Relaxed structures: WPd12

Films of WPd12 with (001) faces were cut to different thicknesses. Each has the bulk's composition, and bare surfaces. The in-plane lattice was held at the bulk's, and all atoms relaxed.

The (001) surface of WPd12 (Im-3), 3.7 Å film, relaxed in r2SCAN:
13
Lattice="7.3857 0 0 0 7.3857 0 0 0 15.8139" pbc="T T F"
Pd 1.34 0 6.615
Pd 6.046 0 6.615
Pd 3.693 1.524 6.567
Pd 3.693 5.862 6.567
Pd 1.471 2.381 7.907
Pd 5.915 2.381 7.907
W 3.693 3.693 7.907
Pd 1.471 5.005 7.907
Pd 5.915 5.005 7.907
Pd 1.34 0 9.199
Pd 6.046 0 9.199
Pd 3.693 1.524 9.247
Pd 3.693 5.862 9.247

The (001) surface of WPd12 (Im-3), 3.7 Å film, relaxed in PBEsol:
13
Lattice="7.3276 0 0 0 7.3276 0 0 0 15.8139" pbc="T T F"
Pd 1.314 0 6.626
Pd 6.013 0 6.626
Pd 3.664 1.464 6.587
Pd 3.664 5.864 6.587
Pd 1.448 2.356 7.907
Pd 5.879 2.356 7.907
W 3.664 3.664 7.907
Pd 1.448 4.972 7.907
Pd 5.879 4.972 7.907
Pd 1.314 0 9.188
Pd 6.013 0 9.188
Pd 3.664 1.464 9.226
Pd 3.664 5.864 9.226

The (001) surface of WPd12 (Im-3), 7.3 Å film, relaxed in r2SCAN:
26
Lattice="7.3857 0 0 0 7.3857 0 0 0 19.4779" pbc="T T F"
Pd 3.693 1.458 6.636
Pd 3.693 5.928 6.636
Pd 1.33 0 6.661
Pd 6.056 0 6.661
Pd 1.426 2.374 7.807
Pd 5.96 2.374 7.807
Pd 1.426 5.012 7.807
Pd 5.96 5.012 7.807
W 3.693 3.693 8.006
Pd 1.37 0 9.349
Pd 6.015 0 9.349
Pd 3.693 1.42 9.296
Pd 3.693 5.965 9.296
Pd 2.322 3.693 10.129
Pd 5.063 3.693 10.129
Pd 0 2.273 10.182
Pd 0 5.113 10.182
W 0 0 11.472
Pd 2.267 1.319 11.671
Pd 5.118 1.319 11.671
Pd 2.267 6.067 11.671
Pd 5.118 6.067 11.671
Pd 0 2.235 12.842
Pd 2.363 3.693 12.816
Pd 5.023 3.693 12.816
Pd 0 5.151 12.842

The (001) surface of WPd12 (Im-3), 7.3 Å film, relaxed in PBEsol:
26
Lattice="7.3276 0 0 0 7.3276 0 0 0 19.4779" pbc="T T F"
Pd 1.315 0 6.695
Pd 6.013 0 6.695
Pd 3.664 1.411 6.665
Pd 3.664 5.917 6.665
Pd 1.408 2.349 7.833
Pd 5.92 2.349 7.833
Pd 1.408 4.979 7.833
Pd 5.92 4.979 7.833
W 3.664 3.664 7.983
Pd 3.664 1.403 9.302
Pd 3.664 5.924 9.302
Pd 1.358 0 9.357
Pd 5.97 0 9.357
Pd 2.306 3.664 10.121
Pd 5.022 3.664 10.121
Pd 0 2.261 10.176
Pd 0 5.067 10.176
W 0 0 11.495
Pd 2.256 1.315 11.645
Pd 5.072 1.315 11.645
Pd 2.256 6.013 11.645
Pd 5.072 6.013 11.645
Pd 0 2.253 12.812
Pd 2.349 3.664 12.783
Pd 4.979 3.664 12.783
Pd 0 5.074 12.812

The (001) surface of WPd12 (Im-3), 11.0 Å film, relaxed in r2SCAN:
39
Lattice="7.3857 0 0 0 7.3857 0 0 0 23.142" pbc="T T F"
Pd 1.328 0 6.634
Pd 6.058 0 6.634
Pd 3.693 1.461 6.609
Pd 3.693 5.924 6.609
Pd 1.427 2.371 7.801
Pd 5.959 2.371 7.801
Pd 1.427 5.015 7.801
Pd 5.959 5.015 7.801
W 3.693 3.693 7.982
Pd 1.355 0 9.308
Pd 6.03 0 9.308
Pd 3.693 1.415 9.26
Pd 3.693 5.97 9.26
Pd 2.324 3.693 10.135
Pd 5.061 3.693 10.135
Pd 0 2.272 10.203
Pd 0 5.114 10.203
W 0 0 11.571
Pd 2.262 1.353 11.571
Pd 5.124 1.353 11.571
Pd 2.262 6.033 11.571
Pd 5.124 6.033 11.571
Pd 0 2.272 12.939
Pd 0 5.114 12.939
Pd 2.324 3.693 13.007
Pd 5.061 3.693 13.007
Pd 1.355 0 13.834
Pd 6.03 0 13.834
Pd 3.693 1.415 13.882
Pd 3.693 5.97 13.882
W 3.693 3.693 15.16
Pd 1.427 2.371 15.341
Pd 5.959 2.371 15.341
Pd 1.427 5.015 15.341
Pd 5.959 5.015 15.341
Pd 1.328 0 16.508
Pd 6.058 0 16.508
Pd 3.693 1.461 16.533
Pd 3.693 5.924 16.533

The (001) surface of WPd12 (Im-3), 11.0 Å film, relaxed in PBEsol:
39
Lattice="7.3276 0 0 0 7.3276 0 0 0 23.142" pbc="T T F"
Pd 1.313 0 6.674
Pd 6.014 0 6.674
Pd 3.664 1.417 6.655
Pd 3.664 5.911 6.655
Pd 1.409 2.348 7.837
Pd 5.919 2.348 7.837
Pd 1.409 4.98 7.837
Pd 5.919 4.98 7.837
W 3.664 3.664 7.98
Pd 1.346 0 9.323
Pd 5.981 0 9.323
Pd 3.664 1.403 9.283
Pd 3.664 5.925 9.283
Pd 2.308 3.664 10.146
Pd 5.02 3.664 10.146
Pd 0 2.263 10.213
Pd 0 5.065 10.213
W 0 0 11.571
Pd 2.248 1.344 11.571
Pd 5.08 1.344 11.571
Pd 2.248 5.984 11.571
Pd 5.08 5.984 11.571
Pd 0 2.263 12.929
Pd 0 5.065 12.929
Pd 2.308 3.664 12.996
Pd 5.02 3.664 12.996
Pd 1.346 0 13.819
Pd 5.981 0 13.819
Pd 3.664 1.403 13.859
Pd 3.664 5.925 13.859
W 3.664 3.664 15.162
Pd 1.409 2.348 15.305
Pd 5.919 2.348 15.305
Pd 1.409 4.98 15.305
Pd 5.919 4.98 15.305
Pd 1.313 0 16.467
Pd 6.014 0 16.467
Pd 3.664 1.417 16.487
Pd 3.664 5.911 16.487
